Relaxed structures: InGa2As2Sb

Films of InGa2As2Sb with (010) faces were cut to different thicknesses. Each has the bulk's composition, and bare surfaces. Indices refer to the conventional cell of the ordered crystal (Cm). The in-plane lattice was held at the bulk's, and all atoms relaxed.

InGa2As2Sb (Cm), relaxed in HSE06:
{"group": "Cm", "cell": {"a": 13.96, "b": 4.224, "c": 5.987, "beta": 115.14}, "sites": [["As", "2a", 0.0009, 0.5, 0.7273], ["As", "2a", 0.1722, 0, 0.4348], ["Ga", "2a", 0.1608, 0.5, 0.6504], ["Ga", "2a", 0.3315, 0, 0.3535], ["In", "2a", 0.0084, 0, 0.9971], ["Sb", "2a", 0.3261, 0.5, 0.0869]]}

InGa2As2Sb (Cm), relaxed in r2SCAN+D4:
{"group": "Cm", "cell": {"a": 13.887, "b": 4.201, "c": 5.958, "beta": 115.13}, "sites": [["As", "2a", 0.0009, 0.5, 0.726], ["As", "2a", 0.1726, 0, 0.4358], ["Ga", "2a", 0.1608, 0.5, 0.65], ["Ga", "2a", 0.3314, 0, 0.3539], ["In", "2a", 0.0086, 0, 0.9973], ["Sb", "2a", 0.3257, 0.5, 0.087]]}

The (010) surface of InGa2As2Sb (Cm), 4.2 Å film, relaxed in HSE06:
12
Lattice="12.6375 0.0007 0 -0.0272 5.9874 0 0 0 15.1037" pbc="T T F"
Sb 8.533 4.329 6.02
As 4.034 4.34 6.339
As 0.019 4.136 6.356
In 6.237 3.201 7.179
Ga 10.589 3.169 7.216
Ga 2.079 3.279 7.357
Ga 8.412 0.285 7.747
Ga 4.284 0.174 7.887
In 12.57 0.208 7.925
As 6.351 1.143 8.748
As 10.367 1.347 8.765
Sb 2.228 1.335 9.084

The (010) surface of InGa2As2Sb (Cm), 4.2 Å film, relaxed in PBEsol:
12
Lattice="12.5892 0.0002 0 -0.0274 5.964 0 0 0 15.1037" pbc="T T F"
Sb 8.505 4.308 6.029
As 0.016 4.112 6.346
As 4.017 4.318 6.326
In 6.212 3.196 7.2
Ga 10.551 3.159 7.236
Ga 2.069 3.273 7.362
Ga 8.378 0.291 7.742
Ga 4.27 0.177 7.868
In 12.521 0.214 7.904
As 6.324 1.13 8.757
As 10.325 1.336 8.778
Sb 2.224 1.326 9.075

The (010) surface of InGa2As2Sb (Cm), 4.2 Å film, relaxed in r2SCAN:
12
Lattice="12.622 -0.0004 0 -0.0277 5.9814 0 0 0 15.1037" pbc="T T F"
Sb 8.527 4.327 6.018
As 0.02 4.122 6.362
As 4.022 4.337 6.353
In 6.23 3.201 7.185
Ga 10.577 3.165 7.214
Ga 2.074 3.277 7.362
Ga 8.399 0.286 7.741
Ga 4.28 0.175 7.89
In 12.555 0.21 7.919
As 6.345 1.132 8.742
As 10.347 1.347 8.751
Sb 2.23 1.336 9.086

The (010) surface of InGa2As2Sb (Cm), 4.2 Å film, relaxed in r2SCAN+D4:
12
Lattice="12.5722 -0.0009 0 -0.0278 5.9579 0 0 0 15.1037" pbc="T T F"
Sb 8.493 4.312 6.007
As 4.006 4.323 6.345
As 0.021 4.107 6.352
In 6.207 3.186 7.184
Ga 10.534 3.151 7.21
Ga 2.066 3.261 7.362
Ga 8.366 0.282 7.742
Ga 4.262 0.173 7.894
In 12.507 0.207 7.92
As 6.321 1.127 8.752
As 10.306 1.344 8.758
Sb 2.221 1.333 9.096

The (010) surface of InGa2As2Sb (Cm), 6.3 Å film, relaxed in HSE06:
18
Lattice="12.6375 0.0007 0 -0.0272 5.9874 0 0 0 17.2073" pbc="T T F"
As 12.608 4.37 6.235
Sb 8.539 4.597 6.19
As 4.078 4.589 6.34
In 6.216 3.15 6.843
Ga 10.628 3.157 6.933
Ga 2.068 3.332 6.889
As 6.296 1.158 8.604
Sb 2.185 1.332 8.604
As 10.459 1.346 8.604
Ga 4.252 5.654 8.604
In 12.516 5.661 8.604
Ga 8.403 5.827 8.604
Ga 10.628 3.157 10.275
Ga 2.068 3.332 10.318
In 6.216 3.15 10.364
As 4.078 4.589 10.867
As 12.608 4.37 10.972
Sb 8.539 4.597 11.017

The (010) surface of InGa2As2Sb (Cm), 6.3 Å film, relaxed in PBEsol:
18
Lattice="12.5892 0.0002 0 -0.0274 5.964 0 0 0 17.2073" pbc="T T F"
As 12.56 4.35 6.228
Sb 8.515 4.593 6.199
As 4.054 4.585 6.341
In 6.192 3.154 6.866
Ga 2.058 3.322 6.911
Ga 10.59 3.148 6.955
As 6.271 1.148 8.604
Sb 2.178 1.31 8.604
As 10.42 1.327 8.604
Ga 4.243 5.61 8.604
In 12.463 5.604 8.604
Ga 8.366 5.793 8.604
Ga 10.59 3.148 10.252
In 6.192 3.154 10.341
Ga 2.058 3.322 10.296
As 4.054 4.585 10.866
As 12.56 4.35 10.979
Sb 8.515 4.593 11.009

The (010) surface of InGa2As2Sb (Cm), 6.3 Å film, relaxed in r2SCAN:
18
Lattice="12.622 -0.0004 0 -0.0277 5.9814 0 0 0 17.2073" pbc="T T F"
As 12.594 4.357 6.236
Sb 8.534 4.596 6.191
As 4.066 4.586 6.345
In 6.207 3.145 6.844
Ga 10.617 3.153 6.934
Ga 2.064 3.332 6.891
As 6.288 1.148 8.604
Sb 2.185 1.335 8.604
As 10.442 1.349 8.604
Ga 4.247 5.645 8.604
In 12.498 5.652 8.604
Ga 8.393 5.82 8.604
Ga 10.617 3.153 10.273
Ga 2.064 3.332 10.316
In 6.207 3.145 10.363
As 4.066 4.586 10.862
As 12.594 4.357 10.972
Sb 8.534 4.596 11.017

The (010) surface of InGa2As2Sb (Cm), 6.3 Å film, relaxed in r2SCAN+D4:
18
Lattice="12.5722 -0.0009 0 -0.0278 5.9579 0 0 0 17.2073" pbc="T T F"
As 12.543 4.342 6.233
Sb 8.501 4.583 6.189
As 4.051 4.574 6.344
In 6.183 3.13 6.841
Ga 10.573 3.138 6.934
Ga 2.057 3.317 6.891
As 6.264 1.145 8.604
Sb 2.177 1.328 8.604
As 10.4 1.342 8.604
Ga 4.233 5.619 8.604
In 12.447 5.623 8.604
Ga 8.358 5.793 8.604
Ga 10.573 3.138 10.274
Ga 2.057 3.317 10.316
In 6.183 3.13 10.366
As 4.051 4.574 10.864
As 12.543 4.342 10.974
Sb 8.501 4.583 11.019

The (010) surface of InGa2As2Sb (Cm), 8.4 Å film, relaxed in HSE06:
24
Lattice="12.6375 0.0007 0 -0.0272 5.9874 0 0 0 19.311" pbc="T T F"
Sb 8.55 4.572 6.107
As -0.02 4.363 6.236
As 4.061 4.607 6.333
In 6.213 3.24 6.947
Ga 10.629 3.217 7.037
Ga 2.071 3.375 6.997
Ga 8.411 5.96 8.391
Ga 4.241 5.768 8.507
In 12.525 5.76 8.497
As 6.295 1.216 8.606
Sb 2.186 1.421 8.72
As 10.459 1.412 8.677
As 4.127 4.406 10.634
Sb 8.491 4.415 10.591
As 12.6 4.21 10.705
In 6.22 2.766 10.814
Ga 10.573 2.774 10.804
Ga 2.106 2.966 10.92
Ga 4.324 0.223 12.274
Ga 8.404 0.382 12.314
In 12.545 0.246 12.364
As 10.393 1.613 12.978
As 6.312 1.369 13.075
Sb 2.245 1.578 13.204

The (010) surface of InGa2As2Sb (Cm), 8.4 Å film, relaxed in PBEsol:
24
Lattice="12.5892 0.0002 0 -0.0274 5.964 0 0 0 19.311" pbc="T T F"
Sb 8.525 4.56 6.125
As -0.021 4.347 6.237
As 4.04 4.598 6.334
In 6.188 3.243 6.984
Ga 2.061 3.369 7.017
Ga 10.593 3.213 7.068
Ga 8.378 5.933 8.401
Ga 4.225 5.733 8.511
In 12.474 5.724 8.503
As 6.269 1.2 8.613
Sb 2.18 1.41 8.724
As 10.417 1.401 8.688
As 4.109 4.383 10.623
Sb 8.461 4.392 10.587
As 12.55 4.182 10.698
In 6.193 2.742 10.808
Ga 10.533 2.751 10.801
Ga 2.097 2.951 10.91
Ga 4.312 0.231 12.243
In 12.496 0.261 12.327
Ga 8.37 0.387 12.294
As 10.349 1.616 12.977
As 6.287 1.365 13.074
Sb 2.244 1.578 13.186

The (010) surface of InGa2As2Sb (Cm), 8.4 Å film, relaxed in r2SCAN:
24
Lattice="12.622 -0.0004 0 -0.0277 5.9814 0 0 0 19.311" pbc="T T F"
Sb 8.546 4.574 6.113
As -0.019 4.35 6.239
As 4.049 4.607 6.344
In 6.204 3.237 6.947
Ga 10.617 3.212 7.035
Ga 2.068 3.374 6.997
Ga 8.4 5.954 8.4
In 12.506 5.749 8.499
Ga 4.237 5.759 8.515
As 6.287 1.208 8.604
Sb 2.187 1.42 8.713
As 10.442 1.413 8.672
As 4.117 4.404 10.639
Sb 8.484 4.411 10.598
As 12.584 4.198 10.707
In 6.209 2.759 10.812
Ga 10.562 2.768 10.796
Ga 2.103 2.963 10.911
Ga 4.32 0.222 12.276
Ga 8.393 0.383 12.314
In 12.529 0.246 12.364
As 10.374 1.616 12.967
As 6.306 1.359 13.072
Sb 2.249 1.584 13.198

The (010) surface of InGa2As2Sb (Cm), 8.4 Å film, relaxed in r2SCAN+D4:
24
Lattice="12.5722 -0.0009 0 -0.0278 5.9579 0 0 0 19.311" pbc="T T F"
Sb 8.512 4.561 6.112
As -0.019 4.334 6.236
As 4.033 4.594 6.343
In 6.18 3.224 6.953
Ga 10.574 3.199 7.039
Ga 2.061 3.359 7.001
Ga 8.366 5.928 8.4
Ga 4.22 5.734 8.517
In 12.456 5.723 8.497
As 6.262 1.203 8.611
Sb 2.178 1.414 8.719
As 10.4 1.407 8.676
As 4.1 4.386 10.635
Sb 8.45 4.393 10.593
As 12.534 4.182 10.7
In 6.184 2.745 10.814
Ga 10.521 2.754 10.794
Ga 2.094 2.95 10.911
Ga 4.302 0.22 12.272
Ga 8.361 0.38 12.31
In 12.48 0.244 12.359
As 10.334 1.614 12.968
As 6.281 1.354 13.075
Sb 2.24 1.582 13.199

The (010) surface of InGa2As2Sb (Cm), 10.5 Å film, relaxed in HSE06:
30
Lattice="12.6375 0.0007 0 -0.0272 5.9874 0 0 0 21.4147" pbc="T T F"
Sb 8.548 4.622 6.148
As 12.606 4.407 6.229
As 4.079 4.658 6.377
In 6.218 3.259 6.931
Ga 2.071 3.418 6.946
Ga 10.627 3.246 7.015
In 12.508 5.788 8.512
Ga 8.419 5.954 8.471
As 6.305 1.221 8.57
Sb 2.185 1.422 8.607
As 10.451 1.434 8.644
Ga 4.251 5.779 8.583
In 6.229 2.79 10.707
Ga 10.584 2.822 10.707
Ga 2.086 3.037 10.707
As 12.586 4.276 10.707
As 4.131 4.448 10.707
Sb 8.497 4.485 10.707
As 6.305 1.221 12.844
Sb 2.185 1.422 12.807
As 10.451 1.434 12.77
Ga 4.251 5.779 12.831
In 12.508 5.788 12.903
Ga 8.419 5.954 12.944
Ga 10.627 3.246 14.399
In 6.218 3.259 14.484
Ga 2.071 3.418 14.469
As 4.079 4.658 15.038
As 12.606 4.407 15.185
Sb 8.548 4.622 15.267

The (010) surface of InGa2As2Sb (Cm), 10.5 Å film, relaxed in PBEsol:
30
Lattice="12.5892 0.0002 0 -0.0274 5.964 0 0 0 21.4147" pbc="T T F"
As 12.558 4.392 6.235
Sb 8.52 4.614 6.166
As 4.059 4.654 6.394
Ga 10.59 3.245 7.046
In 6.194 3.263 6.974
Ga 2.06 3.416 6.979
In 12.455 5.753 8.52
Ga 8.388 5.925 8.482
As 6.282 1.205 8.58
Sb 2.178 1.408 8.615
Ga 4.236 5.746 8.6
As 10.407 1.425 8.653
In 6.208 2.777 10.707
Ga 10.545 2.802 10.707
Ga 2.073 3.021 10.707
As 12.535 4.251 10.707
As 4.111 4.422 10.707
Sb 8.472 4.466 10.707
As 6.282 1.205 12.834
Sb 2.178 1.408 12.799
As 10.407 1.425 12.762
Ga 4.236 5.746 12.814
In 12.455 5.753 12.895
Ga 8.388 5.925 12.933
Ga 10.59 3.245 14.369
In 6.194 3.263 14.441
Ga 2.06 3.416 14.436
As 4.059 4.654 15.021
As 12.558 4.392 15.18
Sb 8.52 4.614 15.249

The (010) surface of InGa2As2Sb (Cm), 10.5 Å film, relaxed in r2SCAN:
30
Lattice="12.622 -0.0004 0 -0.0277 5.9814 0 0 0 21.4147" pbc="T T F"
As 12.592 4.394 6.233
Sb 8.544 4.623 6.151
As 4.067 4.657 6.387
In 6.21 3.257 6.934
Ga 10.616 3.244 7.018
Ga 2.067 3.419 6.951
In 12.489 5.78 8.515
Ga 8.409 5.948 8.474
As 6.298 1.211 8.57
Sb 2.185 1.423 8.607
As 10.433 1.437 8.644
Ga 4.246 5.771 8.589
In 6.22 2.783 10.707
Ga 10.571 2.816 10.707
Ga 2.082 3.034 10.707
As 12.569 4.263 10.707
As 4.121 4.443 10.707
Sb 8.49 4.48 10.707
As 6.298 1.211 12.845
Sb 2.185 1.423 12.808
As 10.433 1.437 12.77
Ga 4.246 5.771 12.825
In 12.489 5.78 12.9
Ga 8.409 5.948 12.94
Ga 10.616 3.244 14.397
In 6.21 3.257 14.481
Ga 2.067 3.419 14.463
As 4.067 4.657 15.027
As 12.592 4.394 15.181
Sb 8.544 4.623 15.264

The (010) surface of InGa2As2Sb (Cm), 10.5 Å film, relaxed in r2SCAN+D4:
30
Lattice="12.5722 -0.0009 0 -0.0278 5.9579 0 0 0 21.4147" pbc="T T F"
As 12.542 4.379 6.237
Sb 8.51 4.61 6.156
As 4.052 4.645 6.393
In 6.186 3.242 6.941
Ga 10.573 3.23 7.025
Ga 2.06 3.405 6.959
In 12.439 5.754 8.519
Ga 8.376 5.922 8.481
As 6.273 1.205 8.578
Sb 2.177 1.416 8.615
Ga 4.23 5.746 8.597
As 10.391 1.43 8.651
In 6.196 2.772 10.707
Ga 10.529 2.802 10.707
Ga 2.072 3.022 10.707
As 12.518 4.246 10.707
As 4.105 4.424 10.707
Sb 8.457 4.461 10.707
As 6.273 1.205 12.837
Sb 2.177 1.416 12.8
As 10.391 1.43 12.764
Ga 4.23 5.746 12.818
In 12.439 5.754 12.895
Ga 8.376 5.922 12.934
Ga 10.573 3.23 14.39
In 6.186 3.242 14.473
Ga 2.06 3.405 14.456
As 4.052 4.645 15.022
As 12.542 4.379 15.178
Sb 8.51 4.61 15.259
